Orthorhombic W2B3 from first principles

The starting structure is a calculated one from the Alexandria database (agm005529858).

Method
Structure relaxed by r2SCAN in our DFT code. Relaxed separately: the hybrid HSE06 (our DFT code).

Computing times, on virtual CPUs of a shared AMD EPYC server
Method | k-points | One run
r2SCAN (our DFT code) | 13×13×13 | 82 s on 1 CPU
r2SCAN-L (VASP) | 13×13×13 | not given
MS2 (VASP) | 13×13×13 | not given
HSE06 (our DFT code) | 11×11×11 | 56 s on 6 CPUs
One run is the wall time to compute the 5-atom cell from scratch, at fixed geometry with those k-points, plus any analysis of its bands, orbitals and charges, which differs between methods.

The plasma energy is the unscreened one, from the bands' slopes on the Fermi surface, which was sampled on a fine grid of its own, and not on the k-mesh. It is not the plasmon's energy, which is shifted by transitions between bands. Among metals that have been measured, Drude fits to optical data mostly come within 10% of such values for simple and noble metals. They are up to about 40% lower for transition metals and their compounds, and lower still for strongly correlated ones. The mean over directions is a root mean square. Spin-orbit coupling can matter with W: in tests on metals with 5d elements, it lowered the plasma energy by 5% typically and 17% at most. The resistivity is only the part that phonons cause in a perfect, ordered crystal, by the Boltzmann equation with harmonic phonons and no thermal expansion. In tests, half of 74 compounds measured 1.1 to 2 times r2SCAN's value, or 1.2 to 2.1 times PBEsol's, in part from their defects. A quarter measured more, carbides often several times as much, and a few about a third less than was computed. Spin-orbit coupling is left out, and can matter with W: in tests with Ta, W, Re, Ir and Pt, leaving it out put the resistivity 4 to 36% low. The mean over directions is the inverse of the mean conductivity, and is near a polycrystal's value. HSE06 tends to make a metal's bands too wide and its moments too large, so a GGA is often nearer to measurement.

Structure
The crystal is orthorhombic (Imm2). Its primitive cell in POSCAR format:
W2B3
1.0
-3.0336 0 0
0 3.0821 0
1.5168 -1.5411 -5.1853
B W
3 2
Direct
0.5875 0.5875 0.1751
0.4164 0.4164 0.8328
0.1787 0.6787 0.3575
0.0003 0.0003 0.0005
0.7559 0.2559 0.5117

Stability
At 0 K, r2SCAN finds no imaginary vibration in a supercell of 320 atoms.

Properties
Property | Method and value
Formation energy (eV/atom) | r2SCAN gives −0.300, HSE06 gives −0.311
Volume per atom (Å³) | r2SCAN gives 9.70, HSE06 gives 9.61
Resistivity from phonons at 300 K (mean over directions), in μΩ cm | r2SCAN gives 13.7
Drude plasma energy (mean over directions), in eV | r2SCAN gives 5.64

It has no band gap in r2SCAN, and the states at the Fermi level are mainly W d. It has none in HSE06 either.